Computed properties of TiNb2Sn (P42/mmc)

The starting structure is a calculated one from the Open Quantum Materials Database.

We optimised the atoms and lattice with plane-wave r2SCAN in our DFT code, keeping the symmetry. For comparison we relaxed it with the hybrid HSE06 (our DFT code), PBEsol (our DFT code) and the machine-learned potential MACE-MPA-0.

Computing times, on virtual CPUs of a shared AMD EPYC server
Method | k-points | One run
r2SCAN (our DFT code) | 7×7×7 | 41 s on 1 CPU
r2SCAN (GPAW) | 7×7×7 | not given
PBEsol (our DFT code) | 7×7×7 | 24 s on 1 CPU
r2SCAN+D3(BJ)-ATM+SOC (our DFT code) | 7×7×7 | 86 s on 1 CPU
HSE06 (our DFT code) | 6×6×6 | 71 s on 4 CPUs
HSEsol (our DFT code) | 6×6×6 | 63 s on 4 CPUs
MACE-MPA-0 | n/a | under 1 s on 1 CPU
PBEsol+DMFT (w2dynamics) | 6×6×6 | not given
One run is the wall time to compute the 8-atom cell from scratch, at fixed geometry with those k-points, plus any analysis of its bands, orbitals and charges, which differs between methods. DMFT's k-points and times are for primitive cells, which can have fewer atoms, and one run covers its bands and all the iterations of its loop.

HSE06 tends to make a metal's bands too wide and its moments too large, so a GGA is often nearer to measurement. The density of states is a broadened average over interpolated bands, and can be 20% or more from the value at the Fermi level itself.

Method | Formation energy (eV/atom) | Volume per atom (Å³) | Density of states at E_F (states/eV per atom)
r2SCAN | −0.246 | 18.42 | 1.47
HSE06 | −0.266 | 18.20 | 0.81
PBEsol | −0.253 | 17.93 | 1.57
MACE-MPA-0 | −0.237 | 18.70 | n/a

It has no band gap in r2SCAN, and the states at the Fermi level are mainly Nb d and Ti d. It has none in HSE06 or HSEsol either. Dynamical mean-field theory (PBEsol+DMFT in w2dynamics; U = 3 eV and J = 0.48 eV on Nb d; U = 3.7 eV and J = 0.57 eV on Ti d) describes the paramagnet at 600 K. Such results depend on U and J. The paramagnet is a Fermi liquid. It has a mass enhancement of 1.2 and no large unscreened d moment.

At 0 K, PBEsol finds it unstable against strain.

The crystal is tetragonal, P42/mmc (No. 131), with a = 5.246 Å, c = 5.353 Å. Its sites are Ti 2e (0, 0, 1/4); Nb 4k (1/2, 0.243, 0); Sn 2c (0, 1/2, 0).